Relaxed structures: PtSn4

One point defect at a time was put into PtSn4: Sn vacancy; Pt vacancy; O interstitial. The perfect cell has 30 atoms. Its lattice was held, and the atoms relaxed.

PtSn4 (C2/c), relaxed in r2SCAN:
{"group": "C2/c", "cell": {"a": 6.461, "b": 11.459, "c": 6.458, "beta": 90.0}, "sites": [["Pt", "4e", 0, 0.2504, 0.25], ["Sn", "8f", 0.1669, 0.1242, 0.5846], ["Sn", "8f", 0.1675, 0.3758, 0.9152]]}

PtSn4 (C2/c), relaxed in PBEsol:
{"group": "C2/c", "cell": {"a": 6.427, "b": 11.361, "c": 6.421, "beta": 90.0}, "sites": [["Pt", "4e", 0, 0.2496, 0.25], ["Sn", "8f", 0.1652, 0.3762, 0.9167], ["Sn", "8f", 0.1658, 0.1239, 0.5836]]}

A neutral Sn vacancy in PtSn4 (C2/c), 30-atom cell, relaxed in r2SCAN:
29
Lattice="-6.461 0 6.4581 3.2305 -5.7297 6.4581 3.2305 5.7297 6.4581" pbc="T T T"
Pt 0.012 0.013 3.217
Sn 1.232 -1.487 5.214
Sn 2.161 -4.368 5.403
Sn -1.109 1.415 5.411
Pt -3.358 0.089 6.381
Sn 1.061 1.414 7.549
Sn 2.124 4.249 7.589
Sn -4.224 -1.447 8.528
Sn 1.963 -1.427 8.541
Sn -2.065 1.234 8.545
Sn 1.062 -4.281 8.625
Sn -1.098 4.215 8.653
Pt 0.09 0.118 9.832
Sn -1.154 -4.248 10.686
Sn 4.231 -1.483 10.714
Sn -2.08 -1.377 10.674
Sn -4.268 1.465 10.7
Sn 2.223 1.499 10.828
Sn 1.134 4.302 10.907
Sn -2.208 4.287 11.847
Sn 1.103 -1.424 11.915
Sn -1.081 1.496 11.913
Pt -3.232 0.011 12.883
Pt 3.244 -0.014 12.953
Sn -2.177 -4.257 14.016
Sn -1.13 -1.443 13.978
Sn 1.122 1.514 14.08
Sn -2.15 1.444 15.054
Pt -0.053 -0.066 16.132

A neutral Sn vacancy in PtSn4 (C2/c), 30-atom cell, relaxed in PBEsol:
29
Lattice="-6.4268 0 6.4213 3.2134 -5.6803 6.4213 3.2134 5.6803 6.4213" pbc="T T T"
Pt 0.018 0.002 3.199
Sn 1.131 -1.465 5.271
Sn 2.154 -4.303 5.357
Sn -1.089 1.407 5.364
Pt -3.328 0.079 6.349
Sn 1.051 1.406 7.502
Sn 2.131 4.21 7.541
Sn -4.2 -1.433 8.49
Sn 1.987 -1.423 8.496
Sn -2.061 1.229 8.49
Sn 1.057 -4.257 8.577
Sn -1.087 4.182 8.587
Pt 0.086 0.102 9.752
Sn -1.134 -4.211 10.644
Sn -2.091 -1.367 10.628
Sn -4.232 1.435 10.646
Sn 4.215 -1.471 10.667
Sn 2.216 1.478 10.764
Sn 1.098 4.256 10.832
Sn 1.086 -1.416 11.829
Sn -1.055 1.48 11.831
Sn -2.204 4.247 11.77
Pt -3.21 0.008 12.81
Pt 3.229 -0.015 12.876
Sn -2.172 -4.218 13.936
Sn -1.104 -1.429 13.902
Sn 1.117 1.533 13.993
Sn -2.148 1.436 14.965
Pt -0.043 -0.053 16.034

A neutral Pt vacancy in PtSn4 (C2/c), 30-atom cell, relaxed in r2SCAN:
{"group": "C2", "cell": {"a": 14.442, "b": 11.459, "c": 9.135, "beta": 108.41}, "sites": [["Pt", "2a", 0, 0.8332, 0], ["Pt", "4c", 0.166, 0.3331, 0.3319], ["Pt", "4c", 0.166, 0.3333, 0.831], ["Sn", "4c", 0.0005, 0.2065, 0.1677], ["Sn", "4c", 0.0007, 0.4594, 0.6679], ["Sn", "4c", 0.0509, 0.958, 0.2817], ["Sn", "4c", 0.0533, 0.7135, 0.7675], ["Sn", "4c", 0.113, 0.4599, 0.0567], ["Sn", "4c", 0.1134, 0.2058, 0.5558], ["Sn", "4c", 0.1598, 0.952, 0.6656], ["Sn", "4c", 0.1631, 0.7096, 0.5026], ["Sn", "4c", 0.1661, 0.7065, 0.1618], ["Sn", "4c", 0.1667, 0.9609, 0.0101], ["Sn", "4c", 0.2217, 0.2087, 0.1079], ["Sn", "4c", 0.2228, 0.4595, 0.6085]]}

A neutral Pt vacancy in PtSn4 (C2/c), 30-atom cell, relaxed in PBEsol:
{"group": "C2", "cell": {"a": 14.361, "b": 11.361, "c": 9.085, "beta": 108.39}, "sites": [["Pt", "2a", 0, 0.833, 0], ["Pt", "4c", 0.1663, 0.3334, 0.8308], ["Pt", "4c", 0.1664, 0.3331, 0.3319], ["Sn", "4c", 0.0003, 0.2055, 0.8328], ["Sn", "4c", 0.0004, 0.4592, 0.3332], ["Sn", "4c", 0.0506, 0.9562, 0.2858], ["Sn", "4c", 0.0544, 0.7111, 0.7718], ["Sn", "4c", 0.1125, 0.4601, 0.0547], ["Sn", "4c", 0.113, 0.206, 0.5538], ["Sn", "4c", 0.1601, 0.7113, 0.5028], ["Sn", "4c", 0.1623, 0.9544, 0.6683], ["Sn", "4c", 0.1655, 0.9611, 0.0089], ["Sn", "4c", 0.1671, 0.7064, 0.1655], ["Sn", "4c", 0.222, 0.2084, 0.1091], ["Sn", "4c", 0.2235, 0.4607, 0.6096]]}

A neutral O interstitial in PtSn4 (C2/c), 30-atom cell, relaxed in r2SCAN:
31
Lattice="-6.461 0 6.4581 3.2305 -5.7297 6.4581 3.2305 5.7297 6.4581" pbc="T T T"
Pt 0.05 -0.023 3.234
Sn 2.108 1.46 4.397
Sn 2.226 -4.279 5.42
Sn 1.158 -1.458 5.399
Sn -1.061 1.431 5.44
Pt -3.189 -0.062 6.488
Sn -0.986 -1.477 7.529
Sn 1.088 1.442 7.546
Sn 2.188 4.274 7.536
O -1.576 2.858 7.903
Sn 1.178 -4.242 8.666
Sn -4.294 -1.518 8.655
Sn 2.219 -1.423 8.66
Sn -2.257 1.174 8.768
Sn -0.896 4.546 8.76
Pt 0.042 -0.011 9.695
Sn -1.013 -4.27 10.823
Sn -2.097 -1.494 10.822
Sn 4.362 -1.407 10.784
Sn 2.188 1.416 10.761
Sn 1.203 4.25 10.828
Sn 1.139 -1.441 11.901
Sn -1.057 1.432 11.851
Sn -2.121 4.264 11.868
Pt -3.185 -0.012 12.948
Pt 3.287 0.046 12.947
Sn -2.087 -4.298 14.015
Sn -0.997 -1.449 14.002
Sn 1.087 1.46 13.964
Sn -2.13 1.411 15.103
Pt 0.052 0.012 16.157

A neutral O interstitial in PtSn4 (C2/c), 30-atom cell, relaxed in PBEsol:
31
Lattice="-6.4268 0 6.4213 3.2134 -5.6803 6.4213 3.2134 5.6803 6.4213" pbc="T T T"
Pt 0.051 -0.025 3.218
Sn 2.106 1.455 4.38
Sn 2.225 -4.237 5.381
Sn 1.137 -1.445 5.366
Sn -1.044 1.417 5.405
Pt -3.175 -0.068 6.451
Sn -0.972 -1.468 7.5
Sn 1.076 1.432 7.513
Sn 2.185 4.237 7.503
O -1.566 2.832 7.773
Sn 1.159 -4.203 8.613
Sn -4.256 -1.507 8.601
Sn 2.218 -1.414 8.602
Sn 4.298 1.404 8.589
Sn -2.25 1.171 8.714
Sn -0.888 4.498 8.709
Pt 0.044 -0.008 9.642
Sn 4.324 -1.397 10.735
Sn 2.19 1.406 10.71
Sn -0.995 -4.231 10.771
Sn -2.095 -1.481 10.767
Sn 1.186 4.204 10.777
Sn 1.124 -1.431 11.83
Sn -1.035 1.422 11.782
Sn -2.124 4.223 11.796
Pt -3.168 -0.009 12.87
Pt 3.272 0.052 12.877
Sn -2.087 -4.262 13.943
Sn -0.988 -1.439 13.932
Sn 1.074 1.452 13.9
Pt 0.049 0.011 16.07
